Relaxed structures: In4GaB2As7

One point defect at a time was put into In4GaB2As7: B vacancy; As vacancy (next to 4 In); In vacancy (site 1 of 2). The perfect cell has 28 atoms. Its lattice was held, and the atoms relaxed.

In4GaB2As7 (Imm2), relaxed in r2SCAN+rVV10:
{"group": "Imm2", "cell": {"a": 3.954, "b": 28.266, "c": 5.648}, "sites": [["As", "2b", 0, 0.5, 0.0133], ["As", "4d", 0, 0.0629, 0.9368], ["As", "4d", 0, 0.2139, 0.0417], ["As", "4d", 0, 0.3777, 0.0345], ["B", "4d", 0, 0.4395, 0.2332], ["Ga", "2a", 0, 0, 0.2409], ["In", "4d", 0, 0.1317, 0.2443], ["In", "4d", 0, 0.296, 0.2575]]}

A neutral B vacancy in In4GaB2As7 (Imm2), 28-atom cell, relaxed in r2SCAN:
27
Lattice="-3.9755 0 5.6703 -3.9755 0 -5.6703 1.9877 -14.1625 2.8351" pbc="T T T"
As -2.31 -8.059 -2.761
As -5.841 -0.117 -2.808
In -3.994 -3.687 -1.279
As -3.678 -12.086 -1.178
In -4.313 -8.517 -1.053
As -4.099 -6.011 -0.109
As -3.914 -1.724 0.448
As 0.058 -1.706 0.399
In -2.405 -10.438 1.079
In -5.705 -9.98 1.206
In -2.027 -5.864 1.428
B -1.921 -1.743 1.544
Ga -1.893 -14.116 1.567
In -6.055 -5.764 1.576
B -5.931 -1.642 1.605
As -2.034 -8.227 2.583
As -1.951 -3.5 2.664
As -5.964 -3.385 2.75
As -5.559 -12.149 2.981
As -2.184 -12.176 3.08
In -4.063 -8.32 4.178
B -3.894 -12.318 4.309
In -3.932 -3.687 4.342
As -3.979 -10.616 5.546
As -3.978 -6.014 5.5
As -3.919 -14.041 5.611
Ga -1.915 -14.091 7.156

A neutral B vacancy in In4GaB2As7 (Imm2), 28-atom cell, relaxed in PBEsol:
27
Lattice="-3.9433 0 5.6511 -3.9433 0 -5.6511 1.9717 -14.1177 2.8256" pbc="T T T"
As -2.299 -8.015 -2.757
As -5.808 -0.114 -2.797
In -3.964 -3.679 -1.267
As -3.696 -12.013 -1.155
In -4.263 -8.56 -1.025
As -4.049 -6.025 -0.138
As 0.053 -1.694 0.413
As -3.89 -1.713 0.456
In -2.421 -10.405 1.066
In -5.666 -9.965 1.226
In -1.997 -5.84 1.426
B -1.91 -1.727 1.53
Ga -1.882 -14.063 1.555
In -5.982 -5.727 1.566
B -5.884 -1.627 1.586
As -1.969 -8.21 2.562
As -1.937 -3.476 2.646
As -5.916 -3.357 2.737
As -5.523 -12.105 2.985
As -2.15 -12.129 3.086
In -4.01 -8.313 4.142
B -3.863 -12.284 4.297
In -3.898 -3.671 4.337
As -3.953 -10.592 5.529
As -3.928 -6.007 5.464
As -3.894 -13.993 5.583
Ga -1.913 -14.043 7.134

A neutral As vacancy (next to 4 In) in In4GaB2As7 (Imm2), 28-atom cell, relaxed in r2SCAN:
27
Lattice="-3.9755 0 5.6703 -3.9755 0 -5.6703 1.9877 -14.1625 2.8351" pbc="T T T"
As -2.099 -3.538 -2.97
As -1.979 -12.354 -2.461
In -3.791 -8.177 -1.375
Ga -3.991 -0.039 -1.327
In -4.118 -3.954 -1.23
As -3.93 -10.653 -0.184
As -4.011 -1.837 0.406
As -0.017 -1.806 0.378
In -2.377 -5.893 1.012
In -5.685 -5.648 1.059
In -5.938 -10.371 1.459
In -1.953 -10.399 1.521
B -1.977 -1.784 1.556
B -6.044 -1.748 1.589
As -5.855 -7.946 2.491
As -1.862 -7.993 2.632
As -2.033 -3.626 2.575
As -5.982 -0.006 2.798
As -1.993 -0.039 2.788
As -1.978 -12.404 3.236
In -3.908 -8.339 4.154
In -4.014 -3.74 4.249
Ga -3.984 -0.001 4.343
B 0.024 -12.454 4.393
B -3.979 -12.434 4.392
As -3.966 -10.652 5.487
As -3.997 -6.05 5.468

A neutral As vacancy (next to 4 In) in In4GaB2As7 (Imm2), 28-atom cell, relaxed in PBEsol:
27
Lattice="-3.9433 0 5.6511 -3.9433 0 -5.6511 1.9717 -14.1177 2.8256" pbc="T T T"
As -1.966 -12.322 -2.436
In -3.827 -8.094 -1.316
Ga -3.95 -0.05 -1.336
In -4.037 -3.965 -1.23
As -3.916 -10.621 -0.194
As -3.96 -1.833 0.416
As -0.006 -1.803 0.384
In -2.395 -5.823 1.004
In -5.595 -5.655 1.051
In -1.952 -10.368 1.524
In -5.898 -10.334 1.484
B -1.957 -1.771 1.54
B -5.966 -1.743 1.562
As -5.862 -7.912 2.507
As -1.871 -7.951 2.584
As -1.991 -3.597 2.571
As -5.997 -3.527 2.663
As -5.92 -0.014 2.773
As -1.977 -0.039 2.768
As -1.962 -12.377 3.235
In -3.895 -8.324 4.134
In -3.964 -3.742 4.242
Ga -3.946 -0.005 4.326
B -3.943 -12.404 4.37
B 0.017 -12.417 4.377
As -3.938 -10.632 5.462
As -3.964 -6.046 5.468

A neutral In vacancy (site 1 of 2) in In4GaB2As7 (Imm2), 28-atom cell, relaxed in r2SCAN:
27
Lattice="-3.9755 0 5.6703 -3.9755 0 -5.6703 1.9877 -14.1625 2.8351" pbc="T T T"
As -1.989 -12.314 -2.495
In -4.046 -8.454 -1.503
In -3.977 -3.66 -1.379
As -3.932 -6.038 -0.265
As -3.705 -10.692 -0.069
As -0.281 -10.698 -0.063
As -0.003 -1.759 0.355
As -3.974 -1.633 0.378
In -5.967 -10.386 1.333
In -5.965 -5.802 1.332
Ga -1.985 -13.995 1.412
In -1.99 -6.023 1.511
B -5.975 -1.674 1.524
B -1.976 -1.699 1.533
As -1.987 -8.517 2.403
As -5.958 -8.092 2.614
As -5.955 -3.452 2.617
As -1.995 -3.51 2.607
As -1.983 -12.339 3.266
In -3.9 -8.485 4.168
In -3.975 -3.751 4.304
B -3.986 -12.358 4.373
B 0.01 -12.364 4.37
As -4.018 -6.109 5.414
As -3.966 -14.113 5.588
As -0.008 -14.126 5.595
Ga -1.989 -14.114 7.155

A neutral In vacancy (site 1 of 2) in In4GaB2As7 (Imm2), 28-atom cell, relaxed in PBEsol:
27
Lattice="-3.9433 0 5.6511 -3.9433 0 -5.6511 1.9717 -14.1177 2.8256" pbc="T T T"
As -1.975 -12.268 -2.472
In -4.013 -8.465 -1.486
In -3.951 -3.656 -1.35
As -3.882 -6.059 -0.275
As -3.593 -10.668 -0.027
As -0.359 -10.662 -0.026
As -0.003 -1.738 0.359
As -3.942 -1.639 0.377
In -5.914 -5.759 1.318
Ga -1.969 -13.901 1.481
B -5.924 -1.651 1.507
B -1.964 -1.695 1.52
In -1.972 -6.099 1.551
As -1.966 -8.682 2.368
As -5.914 -8.055 2.592
As -1.971 -3.526 2.574
As -5.914 -3.421 2.605
As -1.967 -12.078 3.211
In -3.87 -8.486 4.154
B -3.989 -12.29 4.348
B 0.041 -12.306 4.348
In -3.937 -3.735 4.292
As -3.999 -6.111 5.383
As 0.008 -14.069 5.563
As -3.95 -14.042 5.556
In -1.976 -10.356 6.965
Ga -1.973 -14.058 7.1

A neutral In vacancy (site 1 of 2) in In4GaB2As7 (Imm2), 28-atom cell, relaxed in r2SCAN+rVV10:
27
Lattice="-3.9541 0 5.6478 -3.9541 0 -5.6478 1.9771 -14.1331 2.8239" pbc="T T T"
As -1.978 -12.291 -2.489
In -4.018 -8.454 -1.485
In -3.956 -3.666 -1.362
As -3.905 -6.047 -0.267
As -3.65 -10.674 -0.045
As -0.312 -10.676 -0.042
As -0.003 -1.751 0.348
As -3.953 -1.649 0.366
In -5.932 -5.782 1.33
Ga -1.975 -13.954 1.443
In -1.981 -6.032 1.53
B -5.941 -1.665 1.51
B -1.968 -1.696 1.52
As -1.974 -8.547 2.39
As -5.926 -8.074 2.597
As -1.982 -3.512 2.592
As -5.926 -3.441 2.605
As -1.975 -12.206 3.212
In -3.883 -8.478 4.162
B -3.983 -12.317 4.347
B 0.03 -12.325 4.346
In -3.953 -3.746 4.29
As -4.003 -6.106 5.392
As -3.952 -14.076 5.561
As -0.001 -14.093 5.568
In -1.981 -10.367 6.972
Ga -1.979 -14.084 7.109
